Computed properties of SbAsO4 (I41/a)

This crystal was modelled from BiAsO4 (I41/a) by replacing Bi by Sb.

The geometry is from PBEsol (VASP, 520 eV cutoff) under symmetry constraints. Single-point runs followed with the hybrid HSE06@PBE (GPAW). Values from the machine-learned potential PET-OMAD-S follow a separate relaxation.

Computing times, on virtual CPUs of a shared Intel Xeon server
Method | k-points | One run
PBEsol (VASP) | 5×5×5 | not given
mBJ (VASP) | 5×5×5 | not given
HSE06@PBE (GPAW) | 3×3×3 | 3.2 min on 4 CPUs
PET-OMAD-S | n/a | under 1 s on 1 CPU
One run is the wall time to compute the 12-atom cell from scratch, at fixed geometry with those k-points, plus any analysis of its bands, orbitals and charges, which differs between methods.

A machine-learned potential finds that this structure, once disturbed, distorts and gains at least 30 meV per atom. Spin-orbit coupling is left out of the properties listed below, though the crystal holds Sb.

Property | Method and value
Band gap (eV) | PBEsol gives 1.99, HSE06@PBE gives 3.16
Formation energy (eV/atom) | PBEsol gives −1.285
Volume per atom (Å³) | PBEsol gives 12.05, PET-OMAD-S gives 12.22
Harmonic-mean electron mass (m_e) | PBEsol gives 0.586

In PBEsol the gap is indirect; the valence edge is mainly O p and Sb s; the conduction edge is mainly O p, Sb p and As s. In Quantum ESPRESSO, PBEsol gives a band gap of 2.16 eV.

A sample of this composition has been made, with a cell that fits P21/m (quoted by Materials Cloud (n.d.), quoting Acta Cryst. B36, 1923, 1980).

At 0 K, PBEsol finds it unstable, with imaginary vibration at the zone centre (down to 42i cm⁻¹).

The crystal is tetragonal (I41/a). Its primitive cell in extended XYZ format, in Å:
12
Lattice="0 -5.0359 0 -5.0359 0 0 2.5179 -2.5179 -5.7037" pbc="T T T"
O -1.26 -5.801 -3.759
O 1.26 -6.789 -4.796
O -3.283 -1.258 -1.944
O 1.26 -4.271 -3.759
O -0.765 -1.258 -0.907
O -1.753 -3.778 -1.944
O -1.26 -3.283 -4.796
O -4.271 -3.778 -0.907
As -2.518 -5.036 -2.852
As 0 0 0
Sb 0 -2.518 -2.852
Sb -2.518 -2.518 0